Trigonal Al3P2As from first principles

This crystal was modelled from In3P2As (P-3m1; itself made from InP by substitution) by replacing In by Al.

r2SCAN: meta-GGA DFT (VASP), gave the structure
PBEsol: plane-wave DFT (VASP), relaxed for itself
PET-OMAD-S: machine-learned potential, relaxed for itself

Computing times, on virtual CPUs of a shared Intel Xeon server
Method | k-points | One run
r2SCAN (VASP) | 12×12×4 | not given
r2SCAN (GPAW) | 12×12×4 | 3 min on 2 CPUs
PBEsol (VASP) | 12×12×4 | not given
r2SCAN+D3(BJ) (GPAW) | 12×12×4 | 2.4 min on 2 CPUs
PET-OMAD-S | n/a | under 1 s on 1 CPU
One run is the wall time to compute the 6-atom cell from scratch, at fixed geometry with those k-points, plus any analysis of its bands, orbitals and charges, which differs between methods.

The formation energy's elemental references include orthorhombic P. The density of states is a broadened average over interpolated bands, and can be 20% or more from the value at the Fermi level itself.

Property | Method and value
Formation energy (eV/atom) | r2SCAN gives −0.340, PBEsol gives −0.324, PET-OMAD-S gives −0.326
Volume per atom (Å³) | r2SCAN gives 16.74, PBEsol gives 16.67, PET-OMAD-S gives 16.58
Bulk modulus (GPa) | PBEsol gives 101, PET-OMAD-S gives 95
Density of states at E_F (states/eV per atom) | r2SCAN gives 0.25, PBEsol gives 0.29
Highest phonon at Γ (cm⁻¹) | PBEsol gives 343, PET-OMAD-S gives 330

It has no band gap in r2SCAN, and the states at the Fermi level are mainly As p and P p.

At 0 K, PBEsol finds no imaginary vibration at the zone centre.

data_Al3P2As
_symmetry_space_group_name_H-M 'P-3m1'
_symmetry_Int_Tables_number 164
_cell_length_a 3.598
_cell_length_b 3.598
_cell_length_c 8.96
_cell_angle_alpha 90
_cell_angle_beta 90
_cell_angle_gamma 120
loop_
_atom_site_label
_atom_site_fract_x
_atom_site_fract_y
_atom_site_fract_z
P1 0.3333 0.6667 0.3367
As1 0 0 0
Al1 0.6667 0.3333 0.1805
Al2 0 0 0.5